Relaxed structures: CdTe

Biaxial strain was applied to CdTe in the (111) plane. Positive strain is tensile. The atoms and the rest of the lattice relaxed, so that the only stress is the imposed one.

CdTe (F-43m), relaxed in WC (GPAW):
{"group": "F-43m", "cell": {"a": 6.472}, "sites": [["Cd", "4a", 0, 0, 0], ["Te", "4d", 0.25, 0.25, 0.75]]}

CdTe (F-43m), relaxed in vdW-DF2 (VASP):
{"group": "F-43m", "cell": {"a": 6.806}, "sites": [["Cd", "4a", 0, 0, 0], ["Te", "4d", 0.25, 0.25, 0.75]]}

CdTe (F-43m), -2% biaxial strain in the (111) plane, relaxed in r2SCAN (VASP):
{"group": "R3m", "cell": {"a": 4.545, "c": 11.545}, "sites": [["Cd", "3a", 0, 0, 0.0025], ["Te", "3a", 0, 0, 0.2475]]}

CdTe (F-43m), -2% biaxial strain in the (111) plane, relaxed in PBEsol (Quantum ESPRESSO):
{"group": "R3m", "cell": {"a": 4.499, "c": 11.434}, "sites": [["Cd", "3a", 0, 0, 0.9975], ["Te", "3a", 0, 0, 0.7525]]}

CdTe (F-43m), -2% biaxial strain in the (111) plane, relaxed in WC (GPAW):
{"group": "R3m", "cell": {"a": 4.485, "c": 11.4}, "sites": [["Cd", "3a", 0, 0, 0.0026], ["Te", "3a", 0, 0, 0.2474]]}

CdTe (F-43m), -2% biaxial strain in the (111) plane, relaxed in vdW-DF2 (VASP):
{"group": "R3m", "cell": {"a": 4.716, "c": 11.973}, "sites": [["Cd", "3a", 0, 0, 0.0021], ["Te", "3a", 0, 0, 0.2479]]}

CdTe (F-43m), -1% biaxial strain in the (111) plane, relaxed in r2SCAN (VASP):
{"group": "R3m", "cell": {"a": 4.591, "c": 11.452}, "sites": [["Cd", "3a", 0, 0, 0.0012], ["Te", "3a", 0, 0, 0.2488]]}

CdTe (F-43m), -1% biaxial strain in the (111) plane, relaxed in PBEsol (Quantum ESPRESSO):
{"group": "R3m", "cell": {"a": 4.545, "c": 11.339}, "sites": [["Cd", "3a", 0, 0, 0.0013], ["Te", "3a", 0, 0, 0.2487]]}

CdTe (F-43m), -1% biaxial strain in the (111) plane, relaxed in WC (GPAW):
{"group": "R3m", "cell": {"a": 4.531, "c": 11.304}, "sites": [["Cd", "3a", 0, 0, 0.0013], ["Te", "3a", 0, 0, 0.2487]]}

CdTe (F-43m), -1% biaxial strain in the (111) plane, relaxed in vdW-DF2 (VASP):
{"group": "R3m", "cell": {"a": 4.765, "c": 11.881}, "sites": [["Cd", "3a", 0, 0, 0.9989], ["Te", "3a", 0, 0, 0.7511]]}

CdTe (F-43m), +1% biaxial strain in the (111) plane, relaxed in r2SCAN (VASP):
{"group": "R3m", "cell": {"a": 4.684, "c": 11.267}, "sites": [["Cd", "3a", 0, 0, 0.0012], ["Te", "3a", 0, 0, 0.7488]]}

CdTe (F-43m), +1% biaxial strain in the (111) plane, relaxed in WC (GPAW):
{"group": "R3m", "cell": {"a": 4.622, "c": 11.116}, "sites": [["Cd", "3a", 0, 0, 0.0012], ["Te", "3a", 0, 0, 0.7488]]}

CdTe (F-43m), +1% biaxial strain in the (111) plane, relaxed in vdW-DF2 (VASP):
{"group": "R3m", "cell": {"a": 4.861, "c": 11.694}, "sites": [["Cd", "3a", 0, 0, 0.0011], ["Te", "3a", 0, 0, 0.7489]]}

CdTe (F-43m), +2% biaxial strain in the (111) plane, relaxed in r2SCAN (VASP):
{"group": "R3m", "cell": {"a": 4.73, "c": 11.178}, "sites": [["Cd", "3a", 0, 0, 0.0023], ["Te", "3a", 0, 0, 0.7477]]}

CdTe (F-43m), +2% biaxial strain in the (111) plane, relaxed in WC (GPAW):
{"group": "R3m", "cell": {"a": 4.668, "c": 11.026}, "sites": [["Cd", "3a", 0, 0, 0.0024], ["Te", "3a", 0, 0, 0.7476]]}

CdTe (F-43m), +2% biaxial strain in the (111) plane, relaxed in vdW-DF2 (VASP):
{"group": "R3m", "cell": {"a": 4.909, "c": 11.609}, "sites": [["Cd", "3a", 0, 0, 0.002], ["Te", "3a", 0, 0, 0.748]]}

CdTe (F-43m), +2% biaxial strain in the (111) plane, other dimensions held, relaxed in r2SCAN (VASP):
{"group": "R3m", "cell": {"a": 4.73, "c": 11.36}, "sites": [["Cd", "3a", 0, 0, 0.0012], ["Te", "3a", 0, 0, 0.7488]]}

CdTe (F-43m), +2% biaxial strain in the (111) plane, other dimensions held, relaxed in PBEsol (Quantum ESPRESSO):
{"group": "R3m", "cell": {"a": 4.683, "c": 11.245}, "sites": [["Cd", "3a", 0, 0, 0.0012], ["Te", "3a", 0, 0, 0.7488]]}

CdTe (F-43m), +2% biaxial strain in the (111) plane, other dimensions held, relaxed in WC (GPAW):
{"group": "R3m", "cell": {"a": 4.668, "c": 11.21}, "sites": [["Cd", "3a", 0, 0, 0.0012], ["Te", "3a", 0, 0, 0.7488]]}

CdTe (F-43m), +2% biaxial strain in the (111) plane, other dimensions held, relaxed in vdW-DF2 (VASP):
{"group": "R3m", "cell": {"a": 4.909, "c": 11.789}, "sites": [["Cd", "3a", 0, 0, 0.0011], ["Te", "3a", 0, 0, 0.7489]]}
